Relaxed structures: Au3CuSn4

One point defect at a time was put into Au3CuSn4: Au vacancy (site 2 of 4); Au vacancy (site 3 of 4); Au vacancy (site 4 of 4). The perfect cell has 48 atoms. Its lattice was held, and the atoms relaxed.

Au3CuSn4 (P-3m1), relaxed in r2SCAN:
{"group": "P-3m1", "cell": {"a": 4.302, "c": 21.771}, "sites": [["Au", "1a", 0, 0, 0], ["Au", "1b", 0, 0, 0.5], ["Au", "2c", 0, 0, 0.2395], ["Au", "2c", 0, 0, 0.3699], ["Cu", "2c", 0, 0, 0.1201], ["Sn", "2d", "1/3", "2/3", 0.1753], ["Sn", "2d", "1/3", "2/3", 0.435], ["Sn", "2d", "1/3", "2/3", 0.6949], ["Sn", "2d", "1/3", "2/3", 0.935]]}

Au3CuSn4 (P-3m1), relaxed in PBEsol:
{"group": "P-3m1", "cell": {"a": 4.281, "c": 21.581}, "sites": [["Au", "1a", 0, 0, 0], ["Au", "1b", 0, 0, 0.5], ["Au", "2c", 0, 0, 0.2399], ["Au", "2c", 0, 0, 0.3701], ["Cu", "2c", 0, 0, 0.1203], ["Sn", "2d", "1/3", "2/3", 0.1756], ["Sn", "2d", "1/3", "2/3", 0.435], ["Sn", "2d", "1/3", "2/3", 0.6947], ["Sn", "2d", "1/3", "2/3", 0.9352]]}

A neutral Au vacancy (site 2 of 4) in Au3CuSn4 (P-3m1), 48-atom cell, relaxed in r2SCAN:
{"group": "P31m", "cell": {"a": 7.452, "c": 21.771}, "sites": [["Au", "1a", 0, 0, 0.2406], ["Au", "1a", 0, 0, 0.3722], ["Au", "1a", 0, 0, 0.5063], ["Au", "1a", 0, 0, 0.7551], ["Au", "1a", 0, 0, 0.9987], ["Au", "2b", "1/3", "2/3", 0.2399], ["Au", "2b", "1/3", "2/3", 0.3711], ["Au", "2b", "1/3", "2/3", 0.5013], ["Au", "2b", "1/3", "2/3", 0.6301], ["Au", "2b", "1/3", "2/3", 0.7591], ["Au", "2b", "1/3", "2/3", 0.9996], ["Cu", "1a", 0, 0, 0.1199], ["Cu", "1a", 0, 0, 0.8778], ["Cu", "2b", "1/3", "2/3", 0.1201], ["Cu", "2b", "1/3", "2/3", 0.8789], ["Sn", "3c", 0, 0.3211, 0.568], ["Sn", "3c", 0, 0.3322, 0.8225], ["Sn", "3c", 0, 0.3325, 0.0646], ["Sn", "3c", 0, 0.3333, 0.3065], ["Sn", "3c", 0, 0.6663, 0.9338], ["Sn", "3c", 0, 0.6676, 0.1754], ["Sn", "3c", 0, 0.6682, 0.4375], ["Sn", "3c", 0, 0.6801, 0.6916]]}

A neutral Au vacancy (site 2 of 4) in Au3CuSn4 (P-3m1), 48-atom cell, relaxed in PBEsol:
{"group": "P31m", "cell": {"a": 7.416, "c": 21.581}, "sites": [["Au", "1a", 0, 0, 0.2409], ["Au", "1a", 0, 0, 0.3721], ["Au", "1a", 0, 0, 0.5055], ["Au", "1a", 0, 0, 0.7554], ["Au", "1a", 0, 0, 0.9988], ["Au", "2b", "1/3", "2/3", 0.2403], ["Au", "2b", "1/3", "2/3", 0.3714], ["Au", "2b", "1/3", "2/3", 0.5015], ["Au", "2b", "1/3", "2/3", 0.6299], ["Au", "2b", "1/3", "2/3", 0.7585], ["Au", "2b", "1/3", "2/3", 0.9996], ["Cu", "1a", 0, 0, 0.1201], ["Cu", "1a", 0, 0, 0.8779], ["Cu", "2b", "1/3", "2/3", 0.1202], ["Cu", "2b", "1/3", "2/3", 0.8786], ["Sn", "3c", 0, 0.3193, 0.5686], ["Sn", "3c", 0, 0.3326, 0.8222], ["Sn", "3c", 0, 0.3327, 0.0645], ["Sn", "3c", 0, 0.3334, 0.3066], ["Sn", "3c", 0, 0.6664, 0.9338], ["Sn", "3c", 0, 0.6674, 0.1757], ["Sn", "3c", 0, 0.6678, 0.4375], ["Sn", "3c", 0, 0.6814, 0.691]]}

A neutral Au vacancy (site 3 of 4) in Au3CuSn4 (P-3m1), 48-atom cell, relaxed in r2SCAN:
{"group": "P31m", "cell": {"a": 7.452, "c": 21.771}, "sites": [["Au", "1a", 0, 0, 0.2391], ["Au", "1a", 0, 0, 0.371], ["Au", "1a", 0, 0, 0.5021], ["Au", "1a", 0, 0, 0.6356], ["Au", "1a", 0, 0, 0.9977], ["Au", "2b", "1/3", "2/3", 0.2395], ["Au", "2b", "1/3", "2/3", 0.3703], ["Au", "2b", "1/3", "2/3", 0.5012], ["Au", "2b", "1/3", "2/3", 0.6315], ["Au", "2b", "1/3", "2/3", 0.7606], ["Au", "2b", "1/3", "2/3", 0.9993], ["Cu", "1a", 0, 0, 0.1187], ["Cu", "1a", 0, 0, 0.8749], ["Cu", "2b", "1/3", "2/3", 0.1198], ["Cu", "2b", "1/3", "2/3", 0.8792], ["Sn", "3c", 0, 0.3196, 0.8214], ["Sn", "3c", 0, 0.3323, 0.5673], ["Sn", "3c", 0, 0.3324, 0.3055], ["Sn", "3c", 0, 0.333, 0.064], ["Sn", "3c", 0, 0.6653, 0.9323], ["Sn", "3c", 0, 0.6667, 0.4361], ["Sn", "3c", 0, 0.6669, 0.1745], ["Sn", "3c", 0, 0.6797, 0.6982]]}

A neutral Au vacancy (site 3 of 4) in Au3CuSn4 (P-3m1), 48-atom cell, relaxed in PBEsol:
{"group": "P31m", "cell": {"a": 7.416, "c": 21.581}, "sites": [["Au", "1a", 0, 0, 0.2396], ["Au", "1a", 0, 0, 0.3711], ["Au", "1a", 0, 0, 0.5018], ["Au", "1a", 0, 0, 0.6347], ["Au", "1a", 0, 0, 0.9978], ["Au", "2b", "1/3", "2/3", 0.2398], ["Au", "2b", "1/3", "2/3", 0.3706], ["Au", "2b", "1/3", "2/3", 0.5014], ["Au", "2b", "1/3", "2/3", 0.6316], ["Au", "2b", "1/3", "2/3", 0.7602], ["Au", "2b", "1/3", "2/3", 0.9991], ["Cu", "1a", 0, 0, 0.119], ["Cu", "1a", 0, 0, 0.875], ["Cu", "2b", "1/3", "2/3", 0.1198], ["Cu", "2b", "1/3", "2/3", 0.8789], ["Sn", "3c", 0, 0.3179, 0.8204], ["Sn", "3c", 0, 0.3325, 0.5673], ["Sn", "3c", 0, 0.3326, 0.3056], ["Sn", "3c", 0, 0.333, 0.0637], ["Sn", "3c", 0, 0.6655, 0.9324], ["Sn", "3c", 0, 0.6666, 0.4362], ["Sn", "3c", 0, 0.6668, 0.1748], ["Sn", "3c", 0, 0.6816, 0.6988]]}

A neutral Au vacancy (site 4 of 4) in Au3CuSn4 (P-3m1), 48-atom cell, relaxed in r2SCAN:
{"group": "P-31m", "cell": {"a": 7.452, "c": 21.771}, "sites": [["Au", "1a", 0, 0, 0], ["Au", "2c", "1/3", "2/3", 0], ["Au", "2d", "1/3", "2/3", 0.5], ["Au", "2e", 0, 0, 0.2416], ["Au", "2e", 0, 0, 0.3763], ["Au", "4h", "1/3", "2/3", 0.2406], ["Au", "4h", "1/3", "2/3", 0.3712], ["Cu", "2e", 0, 0, 0.1213], ["Cu", "4h", "1/3", "2/3", 0.1206], ["Sn", "6k", 0, 0.3208, 0.5618], ["Sn", "6k", 0, 0.3316, 0.3076], ["Sn", "6k", 0, 0.3326, 0.0654], ["Sn", "6k", 0, 0.3332, 0.8236]]}

A neutral Au vacancy (site 4 of 4) in Au3CuSn4 (P-3m1), 48-atom cell, relaxed in PBEsol:
{"group": "P-31m", "cell": {"a": 7.416, "c": 21.581}, "sites": [["Au", "1a", 0, 0, 0], ["Au", "2c", "1/3", "2/3", 0], ["Au", "2d", "1/3", "2/3", 0.5], ["Au", "2e", 0, 0, 0.2417], ["Au", "2e", 0, 0, 0.3757], ["Au", "4h", "1/3", "2/3", 0.2412], ["Au", "4h", "1/3", "2/3", 0.3717], ["Cu", "2e", 0, 0, 0.1213], ["Cu", "4h", "1/3", "2/3", 0.1208], ["Sn", "6k", 0, 0.3192, 0.5612], ["Sn", "6k", 0, 0.332, 0.3078], ["Sn", "6k", 0, 0.3328, 0.0652], ["Sn", "6k", 0, 0.3332, 0.8233]]}
